Relaxed structures: W2Ag

Films of W2Ag with (11-20) faces were cut to different thicknesses. Each has the bulk's composition, and bare surfaces. Indices refer to the conventional cell of the ordered crystal (P-3m1). On the cubic axes of the simpler crystal in which Ag and W aren't told apart, (11-20) is of the type {110}. The in-plane lattice was held at the bulk's, and all atoms relaxed.

W2Ag (P-3m1), relaxed in PBE (VASP):
{"group": "P-3m1", "cell": {"a": 4.629, "c": 2.666}, "sites": [["Ag", "1a", 0, 0, 0], ["W", "2d", "1/3", "2/3", 0.3477]]}

The (11-20) surface of W2Ag (P-3m1), 4.6 Å film, relaxed in PBE (VASP):
6
Lattice="2.6661 0 0 0 8.0176 0 0 0 15.3146" pbc="T T F"
Ag 0 4.009 6.142
W 1.777 1.27 6.707
W 0.889 6.747 6.707
W 0.889 2.738 8.607
W 1.777 5.279 8.607
Ag 0 0 9.173

The (11-20) surface of W2Ag (P-3m1), 6.9 Å film, relaxed in PBE (VASP):
9
Lattice="2.6661 0 0 0 8.0176 0 0 0 17.6292" pbc="T T F"
Ag 0 4.009 6.194
W 1.504 1.381 6.668
W 1.162 6.636 6.668
Ag 0 0 8.815
W 0.701 2.698 8.815
W 1.965 5.32 8.815
W 1.504 1.381 10.961
W 1.162 6.636 10.961
Ag 0 4.009 11.435

The (11-20) surface of W2Ag (P-3m1), 9.3 Å film, relaxed in PBE (VASP):
12
Lattice="2.6661 0 0 0 8.0176 0 0 0 19.9438" pbc="T T F"
Ag 0 4.009 6.292
W 1.699 1.314 6.62
W 0.968 6.703 6.62
W 0.91 2.662 8.77
W 1.756 5.356 8.77
Ag 0 0 8.882
Ag 0 4.009 11.062
W 1.756 1.347 11.174
W 0.91 6.671 11.174
W 0.968 2.694 13.324
W 1.699 5.323 13.324
Ag 0 0 13.651

The (11-20) surface of W2Ag (P-3m1), 11.6 Å film, relaxed in PBE (VASP):
15
Lattice="2.6661 0 0 0 8.0176 0 0 0 22.2584" pbc="T T F"
Ag 0 4.009 6.25
W 1.67 1.31 6.648
W 0.996 6.707 6.648
W 0.847 2.687 8.771
W 1.819 5.33 8.771
Ag 0 0 8.918
W 1.64 1.384 11.129
Ag 0 4.009 11.129
W 1.026 6.633 11.129
Ag 0 0 13.341
W 0.847 2.687 13.487
W 1.819 5.33 13.487
W 1.67 1.31 15.611
W 0.996 6.707 15.611
Ag 0 4.009 16.008
